Relaxed structures: CdZn3Te4

In CdZn3Te4, every Zn atom was replaced by Mg or Hg. Each began in the structure of CdZn3Te4, and the atoms and the lattice relaxed within its symmetry.

CdMg3Te4 (P-4m2), relaxed in PBEsol (VASP):
{"group": "P-4m2", "cell": {"a": 4.571, "c": 12.867}, "sites": [["Cd", "1d", 0, 0, 0.5], ["Mg", "1a", 0, 0, 0], ["Mg", "2f", 0.5, 0.5, 0.2489], ["Te", "2g", 0, 0.5, 0.1245], ["Te", "2g", 0, 0.5, 0.6274]]}

CdHg3Te4 (P-4m2), relaxed in PBEsol (VASP):
{"group": "P-4m2", "cell": {"a": 4.621, "c": 12.944}, "sites": [["Cd", "1d", 0, 0, 0.5], ["Hg", "1a", 0, 0, 0], ["Hg", "2f", 0.5, 0.5, 0.2502], ["Te", "2g", 0, 0.5, 0.1252], ["Te", "2g", 0, 0.5, 0.6242]]}
